Sc3RuCo2Ga3 (P-62m)

The starting structure is a calculated one from the Alexandria database (agm004504082).

VASP relaxed the cell in PBEsol, with PBE PAW potentials (Sc_sv, Co, Ga_d, Ru_pv), a 450 eV cutoff, Gaussian smearing of 0.1 eV. That geometry also served for MS-B86bl (VASP). A copy was also relaxed with the machine-learned potential SevenNet-l3i5 and r2SCAN (GPAW).

Computing times, on virtual CPUs of a shared Intel Xeon server
Method | k-points | One run
PBEsol (VASP) | 5×5×10 | not given
MS-B86bl (VASP) | 5×5×10 | not given
r2SCAN (GPAW) | 5×5×10 | 5.1 min on 8 CPUs
SevenNet-l3i5 | n/a | under 1 s on 1 CPU
One run is the wall time to compute the 9-atom cell from scratch, at fixed geometry with those k-points, plus any analysis of its bands, orbitals and charges, which differs between methods.

MS-B86bl is a meta-GGA “made simple”, meant for molecules on metals. The density of states is a broadened average over interpolated bands, and can be 20% or more from the value at the Fermi level itself. The spins were started parallel, and another order may lie lower.

Hexagonal, P-62m (No. 189), with a = 7.038 Å, c = 3.205 Å
Sc 3f (0, 0.6088, 0)
Co 2d (1/3, 2/3, 1/2)
Ga 3g (0, 0.2857, 1/2)
Ru 1a (0, 0, 0)

Formation energy (eV/atom): PBEsol gives −0.536, SevenNet-l3i5 gives −0.560
Spin moment per atom (μB): PBEsol gives 0.06, MS-B86bl gives 0.12, r2SCAN gives 0.16
Volume per atom (Å³): PBEsol gives 15.27, SevenNet-l3i5 gives 15.75
Bulk modulus (GPa): SevenNet-l3i5 gives 131
Density of states at E_F (states/eV per atom): PBEsol gives 0.90, MS-B86bl gives 0.81, r2SCAN gives 0.78

It has no band gap in PBEsol, and the states at the Fermi level are mainly Co d and Sc d. With 7×7×13 k-points in place of 5×5×10, PBEsol gives a spin moment per atom of 0.03 μB.

At 0 K, SevenNet-l3i5 finds no imaginary vibration in a supercell of 36 atoms.